Relaxed structures: CaAs2

In CaAs2, every As atom was replaced by P or Sb. Each began in the structure of CaAs2, and the atoms and the lattice relaxed within its symmetry.

CaAs2 (P21/m), relaxed in PBEsol (VASP):
{"group": "P2_1/m", "cell": {"a": 4.354, "b": 3.774, "c": 8.192, "beta": 100.1}, "sites": [["As", "2e", 0.3193, 0.25, 0.5205], ["As", "2e", 0.4368, 0.75, 0.8942], ["Ca", "2e", 0.1027, 0.75, 0.2155]]}

CaAs2 (P21/m), relaxed in LDA (Quantum ESPRESSO):
{"group": "P2_1/m", "cell": {"a": 4.277, "b": 3.749, "c": 8.071, "beta": 100.57}, "sites": [["As", "2e", 0.3162, 0.25, 0.5198], ["As", "2e", 0.4383, 0.75, 0.8926], ["Ca", "2e", 0.1001, 0.75, 0.2142]]}

CaP2 (P21/m), relaxed in PBEsol (VASP):
{"group": "P2_1/m", "cell": {"a": 4.177, "b": 3.526, "c": 8.112, "beta": 102.35}, "sites": [["Ca", "2e", 0.0602, 0.75, 0.222], ["P", "2e", 0.3392, 0.25, 0.5189], ["P", "2e", 0.4921, 0.75, 0.9119]]}

CaSb2 (Cmcm), relaxed in PBEsol (VASP):
{"group": "Cmcm", "cell": {"a": 4.607, "b": 16.582, "c": 4.263}, "sites": [["Ca", "4c", 0, 0.103, 0.75], ["Sb", "4c", 0, 0.2558, 0.25], ["Sb", "4c", 0, 0.4372, 0.75]]}

CaSb2 (Cmcm), relaxed in LDA (Quantum ESPRESSO):
{"group": "Cmcm", "cell": {"a": 4.534, "b": 16.386, "c": 4.227}, "sites": [["Ca", "4c", 0, 0.1031, 0.75], ["Sb", "4c", 0, 0.2554, 0.25], ["Sb", "4c", 0, 0.4373, 0.75]]}

CaP2 (P21/m), held on the lattice of CaAs2, relaxed in PBEsol (VASP):
{"group": "P2_1/m", "cell": {"a": 4.339, "b": 3.796, "c": 8.176, "beta": 100.6}, "sites": [["Ca", "2e", 0.0723, 0.75, 0.2207], ["P", "2e", 0.3549, 0.25, 0.5214], ["P", "2e", 0.4802, 0.75, 0.9215]]}
